Computed properties of MoSiGe (P3212)

This crystal was modelled from MoSi2 (P6222) by replacing 50% of the Si by Ge in an ordered pattern.

Method
We optimised the atoms and lattice with plane-wave r2SCAN in VASP, keeping the symmetry. We then ran the hybrid HSE06 (VASP) on the result. For comparison we relaxed it with PBEsol (GPAW).

Computing times, on virtual CPUs of a shared Intel Xeon server
Method | k-points | One run
r2SCAN (VASP) | 7×7×4 | not given
PBEsol (GPAW) | 7×7×4 | 1.8 min on 2 CPUs
rSCAN (VASP) | 7×7×4 | not given
HSE06 (VASP) | 4×4×2 | not given
HSE03 (VASP) | 4×4×2 | not given
RPA@r2SCAN (VASP) | n/a | not given
PBEsol+DMFT (w2dynamics) | 10×10×6 | not given
One run is the wall time to compute the 9-atom cell from scratch, at fixed geometry with those k-points, plus any analysis of its bands, orbitals and charges, which differs between methods. The RPA's time for a cell covers about twenty starts of its program, on the primitive cell and several k-meshes, which count as one run. DMFT's k-points and times are for primitive cells, which can have fewer atoms, and one run covers its bands and all the iterations of its loop.

Optical values are for the mean permittivity over polarisations, from direct transitions, broadened by 0.1 eV or more, and lack excitons, local fields and phonons. They have a k-mesh of their own (10×10×6), which can leave them a few per cent off. For HSE06 they come from the transitions of r2SCAN, all moved by the difference between the direct gaps, which can jump by a few tenths of an eV where that gap changes its k-point or its bands. The onset of absorption is not the band gap. In tests on known crystals, it was typically 23% too low in PBEsol and 8% too low in r2SCAN, but 9% too high with the hybrid HSE06.

Properties
Band gap (eV): r2SCAN gives 0.12, HSE06 gives 0.52, PBEsol gives 0.02
Formation energy (eV/atom): r2SCAN gives −0.212, PBEsol gives −0.366
Volume per atom (Å³): r2SCAN gives 14.17, PBEsol gives 14.05
Onset of strong absorption (10 per μm), in eV: r2SCAN gives 1.12, HSE06 gives 1.46, PBEsol gives 1.02
Reflectance at 589 nm (%): r2SCAN gives 53.1, HSE06 gives 56.2, PBEsol gives 50.9

Dynamical mean-field theory (PBEsol+DMFT in w2dynamics; U = 3.2 eV and J = 0.53 eV on Mo d) describes the paramagnet at 600 K. Such results depend on U and J. The paramagnet is a semimetal, or has a gap too narrow to survive at this temperature. It has no large unscreened d moment.

Stability
At 0 K, PBEsol finds no imaginary vibration at the zone centre. Its r2SCAN energy of mixing from MoSi2 and MoGe2 in the P6222 structure is +32 meV/atom. The RPA's numerical error is about 5 meV per atom in a crystal with a clear gap and 15 in one without, or at times three times that, so it doesn't resolve smaller differences. In RPA@r2SCAN (VASP), at the r2SCAN geometry, this crystal's formation energy from the elements is −0.238 eV/atom, and its energy of mixing from MoSi2 and MoGe2 in the P6222 structure is 18.9 meV/atom.

Structure
The crystal is trigonal (P3212). Its primitive cell in JSON:
{"lattice_angstrom": [[4.6949, 0.0, 0.0], [-2.3474, 4.0659, 0.0], [0.0, 0.0, 6.6794]], "species": ["Ge", "Ge", "Ge", "Si", "Si", "Si", "Mo", "Mo", "Mo"], "fractional": [[0.1636, 0.3272, 0.0], [0.6728, 0.8364, 0.6667], [0.1636, 0.8364, 0.3333], [0.833, 0.167, 0.3333], [0.833, 0.666, 0.0], [0.334, 0.167, 0.6667], [0.5015, 0.0031, 0.0], [0.5015, 0.4985, 0.3333], [0.9969, 0.4985, 0.6667]]}